Relaxed structures: CoAg2Al3

One point defect at a time was put into CoAg2Al3: Ag vacancy (next to 6 Ag, 3 Al and 3 Co); Co-on-Ag antisite (next to 6 Ag, 3 Al and 3 Co). The perfect cell has 24 atoms. Its lattice was held, and the atoms relaxed.

CoAg2Al3 (P3m1), spin-polarized, relaxed in PBEsol (VASP):
{"group": "P3m1", "cell": {"a": 2.842, "c": 12.884}, "sites": [["Ag", "1a", 0, 0, 0.4998], ["Ag", "1b", "1/3", "2/3", 0.844], ["Al", "1b", "1/3", "2/3", 0.3263], ["Al", "1c", "2/3", "1/3", 0.1456], ["Al", "1c", "2/3", "1/3", 0.6738], ["Co", "1a", 0, 0, 0.0105]]}

A neutral Ag vacancy (next to 6 Ag, 3 Al and 3 Co) in CoAg2Al3 (P3m1), 24-atom cell, spin-polarized, relaxed in PBEsol (VASP):
{"group": "P3m1", "cell": {"a": 5.683, "c": 12.884}, "sites": [["Ag", "1b", "1/3", "2/3", 0.4957], ["Ag", "3d", 0.3339, 0.167, 0.4989], ["Ag", "3d", 0.5001, 0.0003, 0.1531], ["Al", "1a", 0, 0, 0.6729], ["Al", "1c", "2/3", "1/3", 0.3213], ["Al", "1c", "2/3", "1/3", 0.8773], ["Al", "3d", 0.1638, 0.3276, 0.3196], ["Al", "3d", 0.1682, 0.3365, 0.8533], ["Al", "3d", 0.5011, 0.0023, 0.6749], ["Co", "1b", "1/3", "2/3", 0.9884], ["Co", "3d", 0.2838, 0.1419, 0.9964]]}

A neutral Co-on-Ag antisite (next to 6 Ag, 3 Al and 3 Co) in CoAg2Al3 (P3m1), 24-atom cell, spin-polarized, relaxed in PBEsol (VASP):
{"group": "P3m1", "cell": {"a": 5.683, "c": 12.884}, "sites": [["Ag", "1b", "1/3", "2/3", 0.4929], ["Ag", "3d", 0.3323, 0.1662, 0.4979], ["Ag", "3d", 0.5006, 0.0012, 0.1536], ["Al", "1a", 0, 0, 0.6726], ["Al", "1c", "2/3", "1/3", 0.325], ["Al", "1c", "2/3", "1/3", 0.8745], ["Al", "3d", 0.1621, 0.3241, 0.3173], ["Al", "3d", 0.1669, 0.3339, 0.8534], ["Al", "3d", 0.5006, 0.0013, 0.6736], ["Co", "1a", 0, 0, 0.1632], ["Co", "1b", "1/3", "2/3", 0.9875], ["Co", "3d", 0.2857, 0.1428, 0.9989]]}
